Crystal record: HfZr3Ni2Ga6 (R3m)

This crystal was modelled from Hf2NiAl3 (R-3m) by replacing Al by Ga, then replacing 75% of the Hf by Zr in an ordered pattern.

The DFT code relaxed the cell in r2SCAN, with the DFT code's soft PAW datasets, plane waves to 500 eV, Gaussian smearing of 0.1 eV. A copy was also relaxed with PBEsol and the machine-learned potential SevenNet-0.

Computing times, on virtual CPUs of a shared AMD EPYC server
Method | k-points | One run
r2SCAN | 7×7×7 | 2.1 min on 1 CPU
PBEsol | 7×7×7 | 80 s on 1 CPU
SevenNet-0 | n/a | under 1 s on 1 CPU
One run is the wall time to compute the 12-atom cell from scratch, at fixed geometry with those k-points, plus any analysis of its bands, orbitals and charges, which differs between methods.

The properties listed below are for a state with no moment on Ni. The density of states is a broadened average over interpolated bands, and can be 20% or more from the value at the Fermi level itself.

Property | Method and value
Formation energy (eV/atom) | r2SCAN gives −0.584, PBEsol gives −0.593, SevenNet-0 gives −0.553
Volume per atom (Å³) | r2SCAN gives 16.00, PBEsol gives 15.70, SevenNet-0 gives 16.24
Bulk modulus (GPa) | PBEsol gives 142, SevenNet-0 gives 138
Density of states within 0.4 eV of E_F (states/eV per atom) | r2SCAN gives 0.72, PBEsol gives 0.79
Shear modulus (GPa) | PBEsol gives 79, SevenNet-0 gives 48
Debye temperature from elasticity (K) | PBEsol gives 399, SevenNet-0 gives 317

It has no band gap in r2SCAN.

At 0 K, r2SCAN finds no imaginary vibration at the zone centre.

The crystal is trigonal (R3m). Its primitive cell in extended XYZ format, in Å:
12
Lattice="2.6042 4.5107 0 2.6042 -4.5107 0 -2.6042 1.5036 -8.1725" pbc="T T T"
Ga 2.604 0.001 -6.125
Ga 0 1.502 -2.049
Ga 1.302 -2.256 -6.125
Ga 1.303 3.759 -2.049
Ga 1.303 2.255 -6.125
Ga 1.301 -0.751 -2.049
Ni 0 0 -0.001
Ni 0 3.007 -4.088
Zr 2.604 1.504 -3.597
Zr 0 0 -7.681
Zr 2.604 1.504 -0.486
Hf 0 0 -4.574